Relaxed structures: HfNBr

One point defect at a time was put into a sheet of HfNBr: N vacancy; Hf vacancy; Br vacancy. The perfect cell has 24 atoms. Its lattice was held, and the atoms relaxed.

A sheet of HfNBr, relaxed in PBEsol (VASP):
24
Lattice="4.0922 7.0679 0 -8.1844 0 0 0 0 18.8686" pbc="T T F"
Br -4.092 0 6.518
Br 0 0 6.518
Br -4.092 3.534 6.518
Br 0 3.534 6.518
Hf -4.092 1.767 8.581
Hf 0 1.767 8.581
Hf -4.092 5.301 8.581
Hf 0 5.301 8.581
N -6.138 1.767 9.126
N -2.046 1.767 9.126
N -2.046 5.301 9.126
N 2.046 5.301 9.126
N -4.092 0 9.743
N 0 0 9.743
N -4.092 3.534 9.743
N 0 3.534 9.743
Hf -6.138 0 10.287
Hf -2.046 0 10.287
Hf -2.046 3.534 10.287
Hf 2.046 3.534 10.287
Br -6.138 1.767 12.35
Br -2.046 1.767 12.35
Br -2.046 5.301 12.35
Br 2.046 5.301 12.35

A neutral N vacancy in a sheet of HfNBr, 24-atom cell, relaxed in PBEsol (VASP):
23
Lattice="4.0922 7.0679 0 -8.1844 0 0 0 0 18.8686" pbc="T T F"
Br -4.15 3.552 6.528
Br 0.058 3.552 6.528
Br -4.035 7.05 6.528
Br -0.058 7.05 6.528
Hf -4.047 1.767 8.563
Hf -0.045 1.767 8.563
Hf -4.092 5.301 8.608
Hf 0 5.301 8.608
N -2.046 1.767 9.024
N -2.046 5.291 9.159
N 2.046 5.311 9.159
N -4.123 0.053 9.736
N 0.031 0.053 9.736
N -4.123 3.48 9.736
N 0.031 3.48 9.736
Hf -2.046 0.014 10.262
Hf -2.046 3.52 10.262
Hf 2.046 3.557 10.327
Hf -2.046 7.045 10.327
Br -2.046 1.767 12.33
Br -2.046 5.285 12.347
Br 2.046 5.317 12.347
Br -6.138 1.767 12.357

A neutral Hf vacancy in a sheet of HfNBr, 24-atom cell, spin-polarized, relaxed in PBEsol (VASP):
23
Lattice="4.0922 7.0679 0 -8.1844 0 0 0 0 18.8686" pbc="T T F"
Br 0 4.071 6.287
Br -4.092 6.531 6.287
Br -4.092 0.159 6.443
Br -4.092 3.375 6.443
Hf -4.092 1.767 8.598
Hf -4.092 5.333 8.574
Hf 0 5.269 8.574
N -2.046 5.301 9.13
N 2.046 5.301 9.13
N -6.081 1.767 9.229
N -2.103 1.767 9.229
N -4.092 3.543 9.735
N 0 7.059 9.735
N 0 3.642 9.834
N -4.092 6.96 9.834
Hf -6.181 0.017 10.314
Hf -2.004 0.017 10.314
Hf -2.004 3.517 10.314
Hf 2.004 3.517 10.314
Br -6.154 1.767 12.391
Br -2.031 1.767 12.391
Br -2.046 5.301 12.379
Br 2.046 5.301 12.379

A neutral Br vacancy in a sheet of HfNBr, 24-atom cell, spin-polarized, relaxed in PBEsol (VASP):
23
Lattice="4.0922 7.0679 0 -8.1844 0 0 0 0 18.8686" pbc="T T F"
Br -4.092 0 6.514
Br 0 3.417 6.513
Br -4.092 3.651 6.513
Hf -4.092 1.776 8.586
Hf 0 1.81 8.627
Hf -4.092 5.258 8.627
Hf 0 5.292 8.586
N -6.132 1.78 9.121
N -2.053 1.78 9.121
N -2.04 5.288 9.121
N 2.04 5.288 9.121
N -4.092 0 9.719
N 0 0 9.703
N -4.092 3.54 9.775
N 0 3.528 9.775
Hf -6.14 0 10.259
Hf -2.045 0 10.259
Hf -2.046 3.534 10.307
Hf 2.046 3.534 10.307
Br -6.14 1.751 12.345
Br -2.045 1.751 12.345
Br -2.048 5.317 12.345
Br 2.048 5.317 12.345
